Relaxed structures: Nb2WCN2

In Nb2WCN2, every Nb atom was replaced by V, Hf or Ta. Each began in the structure of Nb2WCN2, and the atoms and the lattice relaxed within its symmetry.

V2WCN2 (P3m1), relaxed in PBE (VASP):
{"group": "P3m1", "cell": {"a": 2.822, "c": 8.161}, "sites": [["C", "1a", 0, 0, 0.3386], ["N", "1a", 0, 0, 0.6696], ["N", "1a", 0, 0, 0.9919], ["V", "1b", "1/3", "2/3", 0.5051], ["V", "1b", "1/3", "2/3", 0.8273], ["W", "1b", "1/3", "2/3", 0.1674]]}

V2WCN2 (P3m1), relaxed in r2SCAN (our DFT code):
{"group": "P3m1", "cell": {"a": 2.808, "c": 8.12}, "sites": [["C", "1a", 0, 0, 0.3382], ["N", "1a", 0, 0, 0.67], ["N", "1a", 0, 0, 0.9923], ["V", "1b", "1/3", "2/3", 0.505], ["V", "1b", "1/3", "2/3", 0.8273], ["W", "1b", "1/3", "2/3", 0.1672]]}

Hf2WCN2 (P3m1), relaxed in PBE (VASP):
{"group": "P3m1", "cell": {"a": 3.025, "c": 8.728}, "sites": [["C", "1a", 0, 0, 0.3179], ["Hf", "1b", "1/3", "2/3", 0.4986], ["Hf", "1b", "1/3", "2/3", 0.8351], ["N", "1a", 0, 0, 0.01], ["N", "1a", 0, 0, 0.6702], ["W", "1b", "1/3", "2/3", 0.1681]]}

Hf2WCN2 (P3m1), relaxed in r2SCAN (our DFT code):
{"group": "P3m1", "cell": {"a": 3.015, "c": 8.699}, "sites": [["C", "1a", 0, 0, 0.3175], ["Hf", "1b", "1/3", "2/3", 0.4985], ["Hf", "1b", "1/3", "2/3", 0.8352], ["N", "1a", 0, 0, 0.0105], ["N", "1a", 0, 0, 0.67], ["W", "1b", "1/3", "2/3", 0.1681]]}

Hf2WCN2 (P3m1), held on the lattice of Nb2WCN2, relaxed in PBEsol (our DFT code):
{"group": "P3m1", "cell": {"a": 2.923, "c": 8.567}, "sites": [["C", "1a", 0, 0, 0.3187], ["Hf", "1b", "1/3", "2/3", 0.499], ["Hf", "1b", "1/3", "2/3", 0.835], ["N", "1a", 0, 0, 0.0104], ["N", "1a", 0, 0, 0.6696], ["W", "1b", "1/3", "2/3", 0.1673]]}

Hf2WCN2 (P3m1), held on the lattice of Nb2WCN2, relaxed in PBE (VASP):
{"group": "P3m1", "cell": {"a": 2.948, "c": 8.641}, "sites": [["C", "1a", 0, 0, 0.3189], ["Hf", "1b", "1/3", "2/3", 0.4991], ["Hf", "1b", "1/3", "2/3", 0.8349], ["N", "1a", 0, 0, 0.0096], ["N", "1a", 0, 0, 0.6697], ["W", "1b", "1/3", "2/3", 0.1678]]}

Hf2WCN2 (P3m1), held on the lattice of Nb2WCN2, relaxed in r2SCAN (our DFT code):
{"group": "P3m1", "cell": {"a": 2.939, "c": 8.623}, "sites": [["C", "1a", 0, 0, 0.3185], ["Hf", "1b", "1/3", "2/3", 0.4989], ["Hf", "1b", "1/3", "2/3", 0.835], ["N", "1a", 0, 0, 0.0102], ["N", "1a", 0, 0, 0.6695], ["W", "1b", "1/3", "2/3", 0.1679]]}
